Relaxed structures: Mg2As2O7

Films of Mg2As2O7 with (110) faces were cut to different thicknesses. Each has the bulk's composition, and bare surfaces. The in-plane lattice was held at the bulk's, and all atoms relaxed.

Mg2As2O7 (C2/m), relaxed in PBE (VASP):
{"group": "C2/m", "cell": {"a": 6.614, "b": 8.675, "c": 4.842, "beta": 103.29}, "sites": [["As", "4i", 0.2363, 0, 0.899], ["Mg", "4h", 0, 0.3108, 0.5], ["O", "2a", 0, 0, 0], ["O", "4i", 0.0944, 0.5, 0.7739], ["O", "8j", 0.234, 0.1648, 0.7066]]}

The (110) surface of Mg2As2O7 (C2/m), 5.2 Å film, relaxed in PBE (VASP):
11
Lattice="4.8426 -0.0001 0 -0.7602 5.4014 0 0 0 17.1935" pbc="T T F"
O 3.066 2.052 6.452
O 0.112 4.354 6.491
Mg 1.74 0.673 7.2
As 4.172 3.056 7.259
O 0.444 1.985 8.047
O 3.322 3.836 8.597
O 2.119 0.285 9.146
As 2.473 4.616 9.935
Mg 0.823 1.597 9.993
O 4.339 0.218 10.742
O 1.691 3.318 10.703

The (110) surface of Mg2As2O7 (C2/m), 10.3 Å film, relaxed in PBE (VASP):
22
Lattice="4.8426 -0.0001 0 -0.7602 5.4014 0 0 0 22.363" pbc="T T F"
O 3.111 1.995 6.377
O -0.026 4.42 6.703
Mg 1.688 0.763 7.225
As 4.094 3.014 7.321
O 0.377 2.009 8.171
O 2.865 3.516 8.522
O 2.351 0.51 9.079
As 2.497 4.658 9.804
Mg 0.914 1.698 10.216
O 3.913 5.276 10.517
O 1.572 3.627 10.799
O 4.313 2.479 11.564
O 1.972 0.83 11.846
Mg 0.128 4.409 12.147
As 3.388 1.449 12.559
O 4.294 0.195 13.285
O 3.02 2.59 13.841
O 0.665 4.097 14.192
As 1.791 3.092 15.042
Mg -0.646 5.344 15.138
O 1.068 1.686 15.66
O 2.774 4.111 15.986

The (110) surface of Mg2As2O7 (C2/m), 15.5 Å film, relaxed in PBE (VASP):
33
Lattice="4.8426 -0.0001 0 -0.7602 5.4014 0 0 0 27.5325" pbc="T T F"
O 3.119 1.99 6.367
O -0.036 4.399 6.678
Mg 1.708 0.726 7.172
As 4.119 2.986 7.317
O 0.428 1.978 8.127
O 2.99 3.419 8.631
O 2.374 0.425 8.999
As 2.504 4.626 9.817
Mg 0.945 1.669 10.177
O 3.897 5.29 10.557
O 1.567 3.57 10.776
O 2.095 0.707 11.67
O 4.346 2.488 11.685
Mg 0.163 4.425 12.153
As 3.403 1.364 12.546
O 4.345 0.212 13.379
O 2.562 2.271 13.766
O 0.78 4.329 14.154
As 1.721 3.177 14.987
Mg 0.119 0.116 15.38
O 0.778 2.053 15.848
O 3.03 3.834 15.863
O 3.557 0.972 16.756
O 0.467 4.652 16.975
Mg 4.18 2.872 17.356
As 1.86 5.316 17.715
O 2.751 4.116 18.533
O 2.134 1.122 18.901
O -0.146 2.563 19.405
As 1.006 1.555 20.215
Mg 3.417 3.815 20.361
O 0.318 0.142 20.855
O 2.005 2.551 21.166
